Relaxed structures: RhTe2

In RhTe2, one Te atom in 16 was replaced by P, As or I. All runs used one cell of 24 atoms, in which the atoms and the lattice relaxed.

RhTe2 (Pa-3), relaxed in r2SCAN (VASP):
{"group": "Pa-3", "cell": {"a": 6.502}, "sites": [["Rh", "4a", 0, 0, 0], ["Te", "8c", 0.1309, 0.6309, 0.8691]]}

P substituting for Te in RhTe2 (Pa-3), 1 in 16, relaxed in r2SCAN (VASP):
{"group": "R3", "cell": {"a": 9.09, "c": 22.527}, "sites": [["P", "3a", 0, 0, 0.8126], ["Rh", "3a", 0, 0, 0.0005], ["Rh", "3a", 0, 0, 0.5006], ["Rh", "9b", 0.0263, 0.5119, 0.4986], ["Rh", "9b", 0.1672, 0.8317, 0.3336], ["Te", "3a", 0, 0, 0.1811], ["Te", "3a", 0, 0, 0.3134], ["Te", "3a", 0, 0, 0.6935], ["Te", "9b", 0.0053, 0.2494, 0.9377], ["Te", "9b", 0.0125, 0.2562, 0.4385], ["Te", "9b", 0.0853, 0.6739, 0.7294], ["Te", "9b", 0.0863, 0.6748, 0.2283]]}

P substituting for Te in RhTe2 (Pa-3), 1 in 16, relaxed in PBEsol (Quantum ESPRESSO):
{"group": "R3", "cell": {"a": 9.015, "c": 22.418}, "sites": [["P", "3a", 0, 0, 0.1863], ["Rh", "3a", 0, 0, 0.4995], ["Rh", "3a", 0, 0, 0.9989], ["Rh", "9b", 0.002, 0.5011, 0.0001], ["Rh", "9b", 0.1797, 0.3609, 0.8346], ["Te", "3a", 0, 0, 0.3067], ["Te", "3a", 0, 0, 0.6868], ["Te", "3a", 0, 0, 0.8201], ["Te", "9b", 0.0088, 0.7525, 0.9373], ["Te", "9b", 0.0108, 0.7541, 0.4386], ["Te", "9b", 0.0901, 0.4164, 0.7286], ["Te", "9b", 0.0906, 0.4098, 0.2281]]}

As substituting for Te in RhTe2 (Pa-3), 1 in 16, relaxed in r2SCAN (VASP):
{"group": "R3", "cell": {"a": 9.133, "c": 22.472}, "sites": [["As", "3a", 0, 0, 0.8134], ["Rh", "3a", 0, 0, 0], ["Rh", "3a", 0, 0, 0.5003], ["Rh", "9b", 0.0122, 0.5055, 0.4994], ["Rh", "9b", 0.1671, 0.8326, 0.3333], ["Te", "3a", 0, 0, 0.1828], ["Te", "3a", 0, 0, 0.3145], ["Te", "3a", 0, 0, 0.691], ["Te", "9b", 0.0059, 0.2511, 0.9376], ["Te", "9b", 0.0112, 0.2563, 0.4387], ["Te", "9b", 0.0857, 0.6738, 0.7289], ["Te", "9b", 0.0863, 0.6743, 0.2281]]}

As substituting for Te in RhTe2 (Pa-3), 1 in 16, relaxed in PBEsol (Quantum ESPRESSO):
{"group": "R3", "cell": {"a": 9.06, "c": 22.355}, "sites": [["As", "3a", 0, 0, 0.1856], ["Rh", "3a", 0, 0, 0.4997], ["Rh", "3a", 0, 0, 0.9997], ["Rh", "9b", 0.0012, 0.5006, 0.0002], ["Rh", "9b", 0.1727, 0.3459, 0.8339], ["Te", "3a", 0, 0, 0.3092], ["Te", "3a", 0, 0, 0.6853], ["Te", "3a", 0, 0, 0.8182], ["Te", "9b", 0.0086, 0.7532, 0.9379], ["Te", "9b", 0.0099, 0.7541, 0.4388], ["Te", "9b", 0.0889, 0.4145, 0.7287], ["Te", "9b", 0.0893, 0.4096, 0.2279]]}

I substituting for Te in RhTe2 (Pa-3), 1 in 16, relaxed in r2SCAN (VASP):
{"group": "R3", "cell": {"a": 9.213, "c": 22.621}, "sites": [["I", "3a", 0, 0, 0.8208], ["Rh", "3a", 0, 0, 0.0008], ["Rh", "3a", 0, 0, 0.4989], ["Rh", "9b", 0.0033, 0.501, 0.0002], ["Rh", "9b", 0.1702, 0.8286, 0.8337], ["Te", "3a", 0, 0, 0.1858], ["Te", "3a", 0, 0, 0.3152], ["Te", "3a", 0, 0, 0.675], ["Te", "9b", 0.0066, 0.2537, 0.4382], ["Te", "9b", 0.0082, 0.2556, 0.9391], ["Te", "9b", 0.0861, 0.6735, 0.7284], ["Te", "9b", 0.0881, 0.6747, 0.2282]]}

I substituting for Te in RhTe2 (Pa-3), 1 in 16, relaxed in PBEsol (Quantum ESPRESSO):
{"group": "R3", "cell": {"a": 9.144, "c": 22.422}, "sites": [["I", "3a", 0, 0, 0.1793], ["Rh", "3a", 0, 0, 0.5007], ["Rh", "3a", 0, 0, 0.9994], ["Rh", "9b", 0.0045, 0.5023, 0.4998], ["Rh", "9b", 0.1677, 0.336, 0.333], ["Te", "3a", 0, 0, 0.3243], ["Te", "3a", 0, 0, 0.6845], ["Te", "3a", 0, 0, 0.8156], ["Te", "9b", 0.009, 0.7539, 0.9385], ["Te", "9b", 0.0097, 0.7554, 0.4386], ["Te", "9b", 0.0872, 0.411, 0.7275], ["Te", "9b", 0.0875, 0.4123, 0.2281]]}
